Relaxed structures: NaHg

The outermost plane of Hg on both faces of a (001) film of NaHg was replaced by Ga, Au or Pb. The film has 12 atoms in its cell. They relaxed, at the in-plane lattice that an earlier step gave it.

A (001) film of NaHg, about 8 Å thick, relaxed in PBE (GPAW):
12
Lattice="6.5565 0.0042 0 -2.5311 6.0482 0 0 0 18.3579" pbc="T T F"
Na -0.903 4.965 6.371
Na 3.168 2.258 6.502
Hg 0.008 1.843 6.582
Hg 2.329 5.332 6.582
Hg 1.677 0.702 9.179
Na 4.893 1.111 9.179
Na 0.855 3.796 9.179
Hg 4.026 4.234 9.179
Hg 0.008 1.843 11.776
Hg 2.329 5.332 11.776
Na 3.168 2.258 11.856
Na -0.903 4.965 11.987

A (001) film of NaHg, about 8 Å thick, with Ga for the outermost Hg, relaxed in PBE (GPAW):
12
Lattice="6.5565 0.0042 0 -2.5311 6.0482 0 0 0 18.6098" pbc="T T F"
Na 3.044 2.341 6.519
Na -0.676 4.814 6.458
Ga -0.001 1.529 6.866
Ga 2.614 5.462 6.866
Hg 1.472 0.795 9.305
Na 4.6 1.305 9.305
Na 0.762 3.858 9.305
Hg 3.861 4.388 9.305
Ga -0.001 1.529 11.744
Ga 2.614 5.462 11.744
Na 3.044 2.341 12.091
Na -0.676 4.814 12.152

A (001) film of NaHg, about 8 Å thick, with Au for the outermost Hg, relaxed in PBE (GPAW):
12
Lattice="6.5565 0.0042 0 -2.5311 6.0482 0 0 0 18.6098" pbc="T T F"
Na -0.741 4.857 6.611
Na 3.01 2.363 6.707
Au -0.039 1.787 7.008
Au 2.362 5.397 7.008
Hg 1.742 0.753 9.305
Na 4.867 1.128 9.305
Na 0.858 3.794 9.305
Hg 4.004 4.154 9.305
Au -0.039 1.787 11.602
Au 2.362 5.397 11.602
Na 3.01 2.363 11.903
Na -0.741 4.857 11.999

A (001) film of NaHg, about 8 Å thick, with Pb for the outermost Hg, relaxed in PBE (GPAW):
12
Lattice="6.5565 0.0042 0 -2.5311 6.0482 0 0 0 18.6098" pbc="T T F"
Na 3.287 2.179 6.272
Na -0.838 4.922 6.359
Pb 0.081 1.739 6.677
Pb 2.453 5.305 6.677
Hg 1.491 0.785 9.305
Na 4.654 1.269 9.305
Na 0.667 3.921 9.305
Hg 3.878 4.374 9.305
Pb 0.081 1.739 11.933
Pb 2.453 5.305 11.933
Na 3.287 2.179 12.338
Na -0.838 4.922 12.251
